Relaxed structures: Sn4GeSi3

In Sn4GeSi3, every Ge atom was replaced by C or Pb. Each began in the structure of Sn4GeSi3, and the atoms and the lattice relaxed within its symmetry.

Sn4GeSi3 (Amm2), relaxed in r2SCAN (VASP):
{"group": "Amm2", "cell": {"a": 4.272, "b": 8.495, "c": 12.106}, "sites": [["Ge", "2a", 0, 0, 0.2501], ["Si", "2b", 0.5, 0, 0.8864], ["Si", "4e", 0.5, 0.2362, 0.9944], ["Sn", "2a", 0, 0, 0.7619], ["Sn", "2b", 0.5, 0, 0.3766], ["Sn", "4d", 0, 0.2419, 0.1181]]}

Sn4GeSi3 (Amm2), relaxed in PBEsol (Quantum ESPRESSO):
{"group": "Amm2", "cell": {"a": 4.259, "b": 8.461, "c": 12.059}, "sites": [["Ge", "2a", 0, 0, 0.2503], ["Si", "2b", 0.5, 0, 0.8862], ["Si", "4e", 0.5, 0.2365, 0.9944], ["Sn", "2a", 0, 0, 0.762], ["Sn", "2b", 0.5, 0, 0.3769], ["Sn", "4d", 0, 0.2421, 0.118]]}

Sn4CSi3 (Amm2), relaxed in PBEsol (Quantum ESPRESSO):
{"group": "Amm2", "cell": {"a": 4.045, "b": 8.199, "c": 11.559}, "sites": [["C", "2a", 0, 0, 0.2481], ["Si", "2b", 0.5, 0, 0.8888], ["Si", "4e", 0.5, 0.2387, 0.9942], ["Sn", "2a", 0, 0, 0.7587], ["Sn", "2b", 0.5, 0, 0.3534], ["Sn", "4d", 0, 0.217, 0.1313]]}

Sn4PbSi3 (Amm2), relaxed in PBEsol (Quantum ESPRESSO):
{"group": "Amm2", "cell": {"a": 4.347, "b": 8.622, "c": 12.465}, "sites": [["Pb", "2a", 0, 0, 0.251], ["Si", "2b", 0.5, 0, 0.8846], ["Si", "4e", 0.5, 0.2344, 0.9946], ["Sn", "2a", 0, 0, 0.7609], ["Sn", "2b", 0.5, 0, 0.3915], ["Sn", "4d", 0, 0.2473, 0.6115]]}

Sn4PbSi3 (Amm2), held on the lattice of Sn4GeSi3, relaxed in r2SCAN (VASP):
{"group": "Amm2", "cell": {"a": 4.273, "b": 8.496, "c": 12.096}, "sites": [["Pb", "2a", 0, 0, 0.2521], ["Si", "2b", 0.5, 0, 0.8837], ["Si", "4e", 0.5, 0.2334, 0.9943], ["Sn", "2a", 0, 0, 0.7601], ["Sn", "2b", 0.5, 0, 0.393], ["Sn", "4d", 0, 0.2481, 0.6113]]}

Sn4PbSi3 (Amm2), held on the lattice of Sn4GeSi3, relaxed in PBEsol (Quantum ESPRESSO):
{"group": "Amm2", "cell": {"a": 4.262, "b": 8.46, "c": 12.048}, "sites": [["Pb", "2a", 0, 0, 0.2535], ["Si", "2b", 0.5, 0, 0.8821], ["Si", "4e", 0.5, 0.2316, 0.9942], ["Sn", "2a", 0, 0, 0.759], ["Sn", "2b", 0.5, 0, 0.3954], ["Sn", "4d", 0, 0.249, 0.6108]]}
